Computed properties of Nb2VMo (Fm-3m)

Nb2VMo was derived from Nb2WMo (Fm-3m) by replacing W by V.

Method
r2SCAN: meta-GGA DFT (our DFT code), gave the structure
HSE06: hybrid DFT (our DFT code), relaxed for itself

Computing times, on virtual CPUs of a shared AMD EPYC server
Method | k-points | One run
r2SCAN (our DFT code) | 11×11×11 | 16 s on 1 CPU
MS0 (VASP) | 11×11×11 | not given
rSCAN (GPAW) | 11×11×11 | not given
HSE06 (our DFT code) | 9×9×9 | 24 s on 4 CPUs
One run is the wall time to compute the 4-atom cell from scratch, at fixed geometry with those k-points, plus any analysis of its bands, orbitals and charges, which differs between methods.

The plasma energy is the unscreened one, from the bands' slopes on the Fermi surface, which was sampled on a fine grid of its own, and not on the k-mesh. It is not the plasmon's energy, which is shifted by transitions between bands. Among metals that have been measured, Drude fits to optical data mostly come within 10% of such values for simple and noble metals. They are up to about 40% lower for transition metals and their compounds, and lower still for strongly correlated ones. The resistivity is only the part that phonons cause in a perfect, ordered crystal, by the Boltzmann equation with harmonic phonons and no thermal expansion. In tests, half of 74 compounds measured 1.1 to 2 times r2SCAN's value, or 1.2 to 2.1 times PBEsol's, in part from their defects. A quarter measured more, carbides often several times as much, and a few about a third less than was computed. HSE06 tends to make a metal's bands too wide and its moments too large, so a GGA is often nearer to measurement.

Structure
The crystal is cubic (Fm-3m). Its primitive cell in extended XYZ format, in Å:
4
Lattice="0 3.189 3.189 3.189 0 3.189 3.189 3.189 0" pbc="T T T"
Nb 1.594 1.594 1.594
Nb 4.783 4.783 4.783
Mo 3.189 3.189 3.189
V 0 0 0

Properties
Property | r2SCAN | HSE06
Formation energy (eV/atom) | −0.036 | −0.028
Volume per atom (Å³) | 16.21 | 15.97
Resistivity from phonons at 300 K (mean over directions), in μΩ cm | 13.4 | n/a
Drude plasma energy (mean over directions), in eV | 7.99 | n/a

It has no band gap in r2SCAN, and the states at the Fermi level are mainly V d and Nb d. It has none in HSE06 either.

Stability
At 0 K, r2SCAN finds no imaginary vibration in a supercell of 256 atoms, though HSE06 finds it unstable against strain.